Relaxed structures: CaAg2

One point defect at a time was put into CaAg2: Ca vacancy; Ag-on-Ca antisite; Ag vacancy. The perfect cell has 24 atoms. Its lattice was held, and the atoms relaxed.

CaAg2 (Imma), relaxed in r2SCAN+D4:
{"group": "Imma", "cell": {"a": 4.652, "b": 7.214, "c": 8.124}, "sites": [["Ag", "8h", 0, 0.0509, 0.662], ["Ca", "4e", 0, 0.25, 0.0469]]}

A neutral Ca vacancy in CaAg2 (Imma), 24-atom cell, relaxed in r2SCAN:
{"group": "Fmm2", "cell": {"a": 9.332, "b": 14.533, "c": 16.297}, "sites": [["Ag", "8c", 0, 0.0976, 0.2045], ["Ag", "8c", 0, 0.0997, 0.7071], ["Ag", "8c", 0, 0.1493, 0.0438], ["Ag", "8c", 0, 0.1521, 0.5442], ["Ag", "16e", 0.2475, 0.1519, 0.9558], ["Ag", "16e", 0.2478, 0.0977, 0.2948], ["Ca", "4a", 0, 0, 0.8972], ["Ca", "8b", 0.25, 0.25, 0.149], ["Ca", "8c", 0, 0.2432, 0.3533], ["Ca", "8d", 0.2442, 0, 0.5993]]}

A neutral Ca vacancy in CaAg2 (Imma), 24-atom cell, relaxed in PBEsol:
{"group": "Fmm2", "cell": {"a": 9.257, "b": 14.297, "c": 16.159}, "sites": [["Ag", "8c", 0, 0.098, 0.2044], ["Ag", "8c", 0, 0.0999, 0.7071], ["Ag", "8c", 0, 0.15, 0.0438], ["Ag", "8c", 0, 0.1511, 0.544], ["Ag", "16e", 0.2476, 0.1516, 0.9558], ["Ag", "16e", 0.248, 0.0979, 0.2947], ["Ca", "4a", 0, 0, 0.897], ["Ca", "8b", 0.25, 0.25, 0.1485], ["Ca", "8c", 0, 0.243, 0.3536], ["Ca", "8d", 0.2452, 0, 0.6]]}

A neutral Ca vacancy in CaAg2 (Imma), 24-atom cell, relaxed in r2SCAN+D4:
{"group": "Fmm2", "cell": {"a": 9.305, "b": 14.427, "c": 16.248}, "sites": [["Ag", "8c", 0, 0.0979, 0.2045], ["Ag", "8c", 0, 0.1, 0.7073], ["Ag", "8c", 0, 0.1499, 0.0437], ["Ag", "8c", 0, 0.1506, 0.5439], ["Ag", "16e", 0.2476, 0.0979, 0.2948], ["Ag", "16e", 0.2477, 0.1514, 0.9558], ["Ca", "4a", 0, 0, 0.8974], ["Ca", "8b", 0.25, 0.25, 0.1488], ["Ca", "8c", 0, 0.243, 0.3533], ["Ca", "8d", 0.2448, 0, 0.5995]]}

A neutral Ag-on-Ca antisite in CaAg2 (Imma), 24-atom cell, relaxed in r2SCAN:
{"group": "Fmm2", "cell": {"a": 9.332, "b": 14.533, "c": 16.297}, "sites": [["Ag", "4a", 0, 0, 0.4065], ["Ag", "8c", 0, 0.0986, 0.2018], ["Ag", "8c", 0, 0.1001, 0.7093], ["Ag", "8c", 0, 0.142, 0.5433], ["Ag", "8c", 0, 0.1557, 0.0414], ["Ag", "16e", 0.2435, 0.0964, 0.2951], ["Ag", "16e", 0.2493, 0.1497, 0.4553], ["Ca", "4a", 0, 0, 0.8979], ["Ca", "8b", 0.25, 0.25, 0.1483], ["Ca", "8c", 0, 0.2435, 0.3535], ["Ca", "8d", 0.2465, 0, 0.5992]]}

A neutral Ag-on-Ca antisite in CaAg2 (Imma), 24-atom cell, relaxed in PBEsol:
{"group": "Fmm2", "cell": {"a": 9.257, "b": 14.297, "c": 16.159}, "sites": [["Ag", "4a", 0, 0, 0.4014], ["Ag", "8c", 0, 0.099, 0.2019], ["Ag", "8c", 0, 0.1002, 0.7096], ["Ag", "8c", 0, 0.1388, 0.543], ["Ag", "8c", 0, 0.1584, 0.0417], ["Ag", "16e", 0.2435, 0.0965, 0.2954], ["Ag", "16e", 0.249, 0.1496, 0.4556], ["Ca", "4a", 0, 0, 0.8983], ["Ca", "8b", 0.25, 0.25, 0.1483], ["Ca", "8c", 0, 0.243, 0.3539], ["Ca", "8d", 0.2486, 0, 0.5999]]}

A neutral Ag-on-Ca antisite in CaAg2 (Imma), 24-atom cell, relaxed in r2SCAN+D4:
{"group": "Fmm2", "cell": {"a": 9.305, "b": 14.427, "c": 16.248}, "sites": [["Ag", "4a", 0, 0, 0.405], ["Ag", "8c", 0, 0.0989, 0.2019], ["Ag", "8c", 0, 0.1003, 0.7094], ["Ag", "8c", 0, 0.141, 0.5433], ["Ag", "8c", 0, 0.1563, 0.0415], ["Ag", "16e", 0.2437, 0.0967, 0.2951], ["Ag", "16e", 0.2492, 0.1495, 0.4554], ["Ca", "4a", 0, 0, 0.8982], ["Ca", "8b", 0.25, 0.25, 0.1485], ["Ca", "8c", 0, 0.2435, 0.3534], ["Ca", "8d", 0.2473, 0, 0.5994]]}

A neutral Ag vacancy in CaAg2 (Imma), 24-atom cell, relaxed in r2SCAN:
23
Lattice="-4.6662 -7.2666 0 -4.6662 7.2666 0 4.6662 0 -8.1486" pbc="T T T"
Ca -0.001 -1.754 -7.815
Ca 0.001 5.513 -7.815
Ag -2.333 -3.845 -6.811
Ag 2.333 0.337 -6.811
Ag -2.333 1.879 -6.778
Ag 0.125 -3.963 -5.477
Ag -4.541 0.455 -5.477
Ag -0.125 0.455 -5.477
Ag -0.125 3.304 -5.477
Ca -2.333 -1.712 -4.477
Ca -2.333 5.471 -4.476
Ca -2.333 -5.387 -3.789
Ca -2.333 1.88 -3.585
Ag -4.577 -3.202 -2.756
Ag -4.754 -0.306 -2.757
Ag 0.088 -0.306 -2.757
Ag -4.755 4.064 -2.756
Ag -2.333 -0.534 -1.377
Ag -2.333 4.291 -1.378
Ag -6.999 0.06 -1.053
Ag -2.333 -3.568 -1.05
Ca -4.885 -5.388 -0.401
Ca -4.448 1.879 -0.401

A neutral Ag vacancy in CaAg2 (Imma), 24-atom cell, relaxed in PBEsol:
23
Lattice="-4.6286 -7.1484 0 -4.6286 7.1484 0 4.6286 0 -8.0797" pbc="T T T"
Ca 0 -1.725 -7.749
Ca 0 5.423 -7.749
Ag -2.314 -3.785 -6.766
Ag 2.314 0.334 -6.766
Ag -2.314 1.848 -6.713
Ag 0.124 -3.894 -5.429
Ag -4.504 0.444 -5.429
Ag -0.124 0.444 -5.429
Ag -0.124 3.254 -5.429
Ca -2.314 -1.68 -4.453
Ca -2.314 5.377 -4.453
Ca -2.314 -5.3 -3.768
Ca -2.314 1.849 -3.545
Ag -4.523 -3.146 -2.728
Ag -4.734 -0.305 -2.728
Ag 0.106 -0.305 -2.728
Ag -4.734 4.003 -2.728
Ag -2.314 -0.589 -1.384
Ag -2.314 4.286 -1.384
Ag -2.314 -3.558 -1.015
Ag -6.943 0.108 -1.015
Ca -4.862 -5.3 -0.398
Ca -4.395 1.849 -0.398

A neutral Ag vacancy in CaAg2 (Imma), 24-atom cell, relaxed in r2SCAN+D4:
{"group": "Fmm2", "cell": {"a": 9.305, "b": 14.427, "c": 16.248}, "sites": [["Ag", "4a", 0, 0, 0.4636], ["Ag", "8c", 0, 0.1065, 0.9612], ["Ag", "8c", 0, 0.1238, 0.3154], ["Ag", "8c", 0, 0.1673, 0.7945], ["Ag", "16e", 0.2365, 0.0984, 0.5432], ["Ag", "16e", 0.2398, 0.1502, 0.2102], ["Ca", "4a", 0, 0, 0.1468], ["Ca", "4a", 0, 0, 0.6597], ["Ca", "8b", 0.25, 0.25, 0.4], ["Ca", "8c", 0, 0.2468, 0.604], ["Ca", "8d", 0.2257, 0, 0.8546]]}
